Relaxed structures: Ge2SiN4

Biaxial strain was applied to Ge2SiN4 in the (001) plane. Positive strain is tensile. Indices refer to the conventional cell of the ordered crystal (Cc). On the cubic axes of the simpler crystal in which Si and Ge aren't told apart, (001) is of the type {110}. The atoms and the rest of the lattice relaxed, so that the only stress is the imposed one.

Ge2SiN4 (Cc), -2.4% biaxial strain in the (001) plane, relaxed in PBEsol (VASP):
{"group": "Cc", "cell": {"a": 6.567, "b": 9.222, "c": 5.8, "beta": 124.41}, "sites": [["Ge", "4a", 0.062, 0.3098, 0.6235], ["Ge", "4a", 0.2509, 0.3757, 0.255], ["N", "4a", 0.0387, 0.0244, 0.0129], ["N", "4a", 0.1975, 0.2404, 0.4441], ["N", "4a", 0.2715, 0.2786, 0.9968], ["N", "4a", 0.4911, 0.0012, 0.5439], ["Si", "4a", 0.1882, 0.0583, 0.3737]]}

Ge2SiN4 (Cc), -1.2% biaxial strain in the (001) plane, relaxed in PBEsol (VASP):
{"group": "Cc", "cell": {"a": 6.648, "b": 9.335, "c": 5.793, "beta": 124.92}, "sites": [["Ge", "4a", 0.0598, 0.3109, 0.6202], ["Ge", "4a", 0.2521, 0.3754, 0.255], ["N", "4a", 0.0403, 0.025, 0.0125], ["N", "4a", 0.1949, 0.2408, 0.4417], ["N", "4a", 0.2731, 0.2792, 0.9964], ["N", "4a", 0.4909, 0.0019, 0.5483], ["Si", "4a", 0.1889, 0.0592, 0.3758]]}

Ge2SiN4 (Cc), +1.2% biaxial strain in the (001) plane, relaxed in PBEsol (VASP):
{"group": "Cc", "cell": {"a": 6.809, "b": 9.562, "c": 5.781, "beta": 125.95}, "sites": [["Ge", "4a", 0.2463, 0.1251, 0.2449], ["Ge", "4a", 0.4441, 0.1877, 0.8858], ["N", "4a", 0.0092, 0.497, 0.9439], ["N", "4a", 0.2238, 0.2197, 0.5038], ["N", "4a", 0.3097, 0.2591, 0.0627], ["N", "4a", 0.4572, 0.4741, 0.4884], ["Si", "4a", 0.3097, 0.4396, 0.1205]]}

Ge2SiN4 (Cc), +2.4% biaxial strain in the (001) plane, relaxed in PBEsol (VASP):
{"group": "Cc", "cell": {"a": 6.89, "b": 9.675, "c": 5.777, "beta": 126.47}, "sites": [["Ge", "4a", 0.2459, 0.1253, 0.245], ["Ge", "4a", 0.4458, 0.1872, 0.8885], ["N", "4a", 0.0091, 0.4966, 0.9402], ["N", "4a", 0.2223, 0.2193, 0.5037], ["N", "4a", 0.3118, 0.2591, 0.0649], ["N", "4a", 0.4562, 0.4738, 0.4889], ["Si", "4a", 0.309, 0.4393, 0.1189]]}

Ge2SiN4 (Cc), +2.4% biaxial strain in the (001) plane, other dimensions held, relaxed in PBEsol (VASP):
{"group": "Cc", "cell": {"a": 6.89, "b": 9.675, "c": 5.833, "beta": 126.08}, "sites": [["Ge", "4a", 0.2466, 0.1252, 0.2453], ["Ge", "4a", 0.4442, 0.1877, 0.8858], ["N", "4a", 0.0094, 0.497, 0.9405], ["N", "4a", 0.2217, 0.2181, 0.5036], ["N", "4a", 0.313, 0.2592, 0.066], ["N", "4a", 0.4555, 0.4727, 0.4884], ["Si", "4a", 0.3095, 0.4395, 0.1203]]}
